Relaxed structures: ScInAlN3

Hydrostatic pressure was applied to ScInAlN3. The atoms and the lattice relaxed at each pressure.

ScInAlN3 (P3m1), relaxed in r2SCAN (VASP):
{"group": "P3m1", "cell": {"a": 3.129, "c": 7.645}, "sites": [["Al", "1a", 0, 0, 0.9965], ["In", "1b", "1/3", "2/3", 0.3281], ["N", "1a", 0, 0, 0.5094], ["N", "1b", "1/3", "2/3", 0.8488], ["N", "1c", "2/3", "1/3", 0.1396], ["Sc", "1c", "2/3", "1/3", 0.6776]]}

ScInAlN3 (P3m1), relaxed in MS-B86bl (VASP):
{"group": "P3m1", "cell": {"a": 3.145, "c": 7.683}, "sites": [["Al", "1a", 0, 0, 0.9967], ["In", "1b", "1/3", "2/3", 0.3282], ["N", "1a", 0, 0, 0.5099], ["N", "1b", "1/3", "2/3", 0.8486], ["N", "1c", "2/3", "1/3", 0.1391], ["Sc", "1c", "2/3", "1/3", 0.6775]]}

ScInAlN3 (P3m1), relaxed in LAK (VASP):
{"group": "P3m1", "cell": {"a": 3.144, "c": 7.697}, "sites": [["Al", "1a", 0, 0, 0.9964], ["In", "1b", "1/3", "2/3", 0.3275], ["N", "1a", 0, 0, 0.5097], ["N", "1b", "1/3", "2/3", 0.8495], ["N", "1c", "2/3", "1/3", 0.139], ["Sc", "1c", "2/3", "1/3", 0.6779]]}

ScInAlN3 (P3m1), at 2 GPa, relaxed in r2SCAN (VASP):
{"group": "P3m1", "cell": {"a": 3.12, "c": 7.623}, "sites": [["Al", "1a", 0, 0, 0.9965], ["In", "1b", "1/3", "2/3", 0.3281], ["N", "1a", 0, 0, 0.5094], ["N", "1b", "1/3", "2/3", 0.8489], ["N", "1c", "2/3", "1/3", 0.1395], ["Sc", "1c", "2/3", "1/3", 0.6777]]}

ScInAlN3 (P3m1), at 2 GPa, relaxed in PBEsol (VASP):
{"group": "P3m1", "cell": {"a": 3.112, "c": 7.588}, "sites": [["Al", "1a", 0, 0, 0.9959], ["In", "1b", "1/3", "2/3", 0.3288], ["N", "1a", 0, 0, 0.5108], ["N", "1b", "1/3", "2/3", 0.8476], ["N", "1c", "2/3", "1/3", 0.1393], ["Sc", "1c", "2/3", "1/3", 0.6776]]}

ScInAlN3 (P3m1), at 2 GPa, relaxed in MS-B86bl (VASP):
{"group": "P3m1", "cell": {"a": 3.135, "c": 7.659}, "sites": [["Al", "1a", 0, 0, 0.9966], ["In", "1b", "1/3", "2/3", 0.3281], ["N", "1a", 0, 0, 0.5099], ["N", "1b", "1/3", "2/3", 0.8487], ["N", "1c", "2/3", "1/3", 0.139], ["Sc", "1c", "2/3", "1/3", 0.6776]]}

ScInAlN3 (P3m1), at 4 GPa, relaxed in r2SCAN (VASP):
{"group": "P3m1", "cell": {"a": 3.111, "c": 7.601}, "sites": [["Al", "1a", 0, 0, 0.9964], ["In", "1b", "1/3", "2/3", 0.328], ["N", "1a", 0, 0, 0.5094], ["N", "1b", "1/3", "2/3", 0.849], ["N", "1c", "2/3", "1/3", 0.1394], ["Sc", "1c", "2/3", "1/3", 0.6777]]}

ScInAlN3 (P3m1), at 4 GPa, relaxed in PBEsol (VASP):
{"group": "P3m1", "cell": {"a": 3.103, "c": 7.566}, "sites": [["Al", "1a", 0, 0, 0.9958], ["In", "1b", "1/3", "2/3", 0.3288], ["N", "1a", 0, 0, 0.5108], ["N", "1b", "1/3", "2/3", 0.8477], ["N", "1c", "2/3", "1/3", 0.1393], ["Sc", "1c", "2/3", "1/3", 0.6776]]}

ScInAlN3 (P3m1), at 4 GPa, relaxed in MS-B86bl (VASP):
{"group": "P3m1", "cell": {"a": 3.125, "c": 7.635}, "sites": [["Al", "1a", 0, 0, 0.9966], ["In", "1b", "1/3", "2/3", 0.3281], ["N", "1a", 0, 0, 0.5099], ["N", "1b", "1/3", "2/3", 0.8489], ["N", "1c", "2/3", "1/3", 0.1389], ["Sc", "1c", "2/3", "1/3", 0.6776]]}

ScInAlN3 (P3m1), at 8 GPa, relaxed in r2SCAN (VASP):
{"group": "P3m1", "cell": {"a": 3.094, "c": 7.56}, "sites": [["Al", "1a", 0, 0, 0.9964], ["In", "1b", "1/3", "2/3", 0.3278], ["N", "1a", 0, 0, 0.5094], ["N", "1b", "1/3", "2/3", 0.8493], ["N", "1c", "2/3", "1/3", 0.1393], ["Sc", "1c", "2/3", "1/3", 0.6778]]}

ScInAlN3 (P3m1), at 8 GPa, relaxed in PBEsol (VASP):
{"group": "P3m1", "cell": {"a": 3.086, "c": 7.523}, "sites": [["Al", "1a", 0, 0, 0.9958], ["In", "1b", "1/3", "2/3", 0.3286], ["N", "1a", 0, 0, 0.5108], ["N", "1b", "1/3", "2/3", 0.848], ["N", "1c", "2/3", "1/3", 0.1391], ["Sc", "1c", "2/3", "1/3", 0.6777]]}

ScInAlN3 (P3m1), at 8 GPa, relaxed in LDA (Quantum ESPRESSO):
{"group": "P3m1", "cell": {"a": 3.058, "c": 7.452}, "sites": [["Al", "1a", 0, 0, 0.9956], ["In", "1b", "1/3", "2/3", 0.3288], ["N", "1a", 0, 0, 0.5109], ["N", "1b", "1/3", "2/3", 0.8477], ["N", "1c", "2/3", "1/3", 0.1391], ["Sc", "1c", "2/3", "1/3", 0.6778]]}

ScInAlN3 (P3m1), at 8 GPa, relaxed in MS-B86bl (VASP):
{"group": "P3m1", "cell": {"a": 3.107, "c": 7.593}, "sites": [["Al", "1a", 0, 0, 0.9966], ["In", "1b", "1/3", "2/3", 0.328], ["N", "1a", 0, 0, 0.5099], ["N", "1b", "1/3", "2/3", 0.8491], ["N", "1c", "2/3", "1/3", 0.1387], ["Sc", "1c", "2/3", "1/3", 0.6778]]}

ScInAlN3 (P3m1), at 8 GPa, relaxed in LAK (VASP):
{"group": "P3m1", "cell": {"a": 3.109, "c": 7.61}, "sites": [["Al", "1a", 0, 0, 0.9963], ["In", "1b", "1/3", "2/3", 0.3272], ["N", "1a", 0, 0, 0.5096], ["N", "1b", "1/3", "2/3", 0.85], ["N", "1c", "2/3", "1/3", 0.1385], ["Sc", "1c", "2/3", "1/3", 0.6784]]}
